Relaxed structures: SrCaAu2Ga2

In SrCaAu2Ga2, a fraction x of the Sr atoms was replaced by La. Every composition used one cell of 12 atoms with 2 of these sites, and the atoms and the lattice relaxed.

SrCaAu2Ga2 (C2/m), relaxed in PBEsol (VASP):
{"group": "C2/m", "cell": {"a": 7.876, "b": 4.549, "c": 7.532, "beta": 90.01}, "sites": [["Au", "4i", 0.1669, 0.5, 0.7164], ["Ca", "2c", 0, 0, 0.5], ["Ga", "4i", 0.1668, 0.5, 0.2845], ["Sr", "2a", 0, 0, 0]]}

SrCaAu2Ga2 (C2/m), relaxed in r2SCAN (VASP):
{"group": "C2/m", "cell": {"a": 7.896, "b": 4.562, "c": 7.738, "beta": 90.01}, "sites": [["Au", "4i", 0.1669, 0.5, 0.2809], ["Ca", "2c", 0, 0, 0.5], ["Ga", "4i", 0.1668, 0.5, 0.7187], ["Sr", "2a", 0, 0, 0]]}

LaCaAu2Ga2 (C2/m), relaxed in PBEsol (VASP) (doubtful: the k-mesh, or the interpolation on it, may be too coarse):
{"group": "C2/m", "cell": {"a": 7.903, "b": 4.554, "c": 7.253, "beta": 90.0}, "sites": [["Au", "4i", 0.1664, 0.5, 0.2629], ["Ca", "2c", 0, 0, 0.5], ["Ga", "4i", 0.1667, 0.5, 0.7357], ["La", "2a", 0, 0, 0]]}

LaCaAu2Ga2 (C2/m), relaxed in r2SCAN (VASP) (doubtful: the k-mesh, or the interpolation on it, may be too coarse):
{"group": "C2/m", "cell": {"a": 7.898, "b": 4.545, "c": 7.602, "beta": 90.0}, "sites": [["Au", "4i", 0.166, 0.5, 0.262], ["Ca", "2c", 0, 0, 0.5], ["Ga", "4i", 0.1669, 0.5, 0.7359], ["La", "2a", 0, 0, 0]]}
